Relaxed structures: TiAl

Films of TiAl were cut with (110) or (101) faces. Each has the bulk's composition, and bare surfaces. The in-plane lattice was held at the bulk's, and all atoms relaxed.

The (110) surface of TiAl (P4/mmm), 14.0 Å film, relaxed in PBE (Quantum ESPRESSO):
14
Lattice="4.0643 0 0 0 3.9942 0 0 0 24.9812" pbc="T T F"
Al 0 1.997 6.527
Ti 2.032 0 6.553
Al 0 0 8.468
Ti 2.032 1.997 8.519
Ti 2.032 0 10.508
Al 0 1.997 10.501
Al 0 0 12.491
Ti 2.032 1.997 12.491
Ti 2.032 0 14.473
Al 0 1.997 14.48
Al 0 0 16.513
Ti 2.032 1.997 16.462
Ti 2.032 0 18.428
Al 0 1.997 18.454

The (101) surface of TiAl (P4/mmm), 13.9 Å film, relaxed in PBE (Quantum ESPRESSO):
12
Lattice="4.9493 0 0 0 2.8243 0 0 0 24.5961" pbc="T T F"
Al 3.262 0 6.439
Ti 0.799 1.412 6.57
Al 1.703 0 8.806
Ti 4.179 1.412 8.832
Al 0.1 0 11.146
Ti 2.567 1.412 11.126
Al 3.47 0 13.45
Ti 1.003 1.412 13.47
Al 1.866 0 15.79
Ti 4.34 1.412 15.764
Ti 2.771 1.412 18.026
Al 0.308 0 18.157
